Relaxed structures: CuAgBr2

Films of CuAgBr2 with (11-20) faces were cut to different thicknesses. Each has the bulk's composition, and bare surfaces. Indices refer to the conventional cell of the ordered crystal (R3m). The in-plane lattice was held at the bulk's, and all atoms relaxed.

CuAgBr2 (R3m), relaxed in PBEsol (VASP):
{"group": "R3m", "cell": {"a": 4.053, "c": 21.004}, "sites": [["Ag", "3a", 0, 0, 0.4931], ["Br", "3a", 0, 0, 0.3692], ["Br", "3a", 0, 0, 0.8865], ["Cu", "3a", 0, 0, 0.0012]]}

The (11-20) surface of CuAgBr2 (R3m), 4.1 Å film, relaxed in PBEsol (VASP):
8
Lattice="7.3818 0.0002 0 -2.2251 6.6573 0 0 0 15.0312" pbc="T T F"
Br 4.135 2.432 6.171
Br -0.942 5.674 6.506
Cu 6.018 3.421 7.128
Ag 3.505 0.124 7.253
Ag 2.393 3.452 7.778
Cu 7.13 0.093 7.903
Br 0.17 2.346 8.525
Br 3.022 5.76 8.86

The (11-20) surface of CuAgBr2 (R3m), 6.1 Å film, relaxed in PBEsol (VASP):
12
Lattice="7.3818 0.0002 0 -2.2251 6.6573 0 0 0 17.0624" pbc="T T F"
Br 3.965 2.591 6.095
Br -1.181 5.743 6.258
Ag 3.189 0.307 7.133
Cu 5.805 3.51 7.268
Br 0.17 2.52 8.531
Ag 3.176 3.128 8.531
Cu -1.263 5.806 8.531
Br 2.9 5.854 8.531
Cu 5.805 3.51 9.794
Ag 3.189 0.307 9.929
Br -1.181 5.743 10.804
Br 3.965 2.591 10.967

The (11-20) surface of CuAgBr2 (R3m), 8.1 Å film, relaxed in PBEsol (VASP):
16
Lattice="7.3818 0.0002 0 -2.2251 6.6573 0 0 0 19.0936" pbc="T T F"
Br 3.938 2.354 6.288
Br -1.035 5.646 6.516
Cu 5.72 3.498 7.199
Ag 3.034 0.361 7.832
Br 3.127 5.829 8.44
Cu 0.393 0.006 8.514
Br 0.113 2.449 8.477
Ag 2.76 3.158 8.533
Cu -0.72 3.334 10.58
Br -1 5.778 10.616
Ag 1.647 6.487 10.561
Br 4.24 2.501 10.653
Ag 1.921 3.69 11.262
Cu 6.832 0.17 11.894
Br 0.078 2.317 12.578
Br 2.825 5.683 12.805
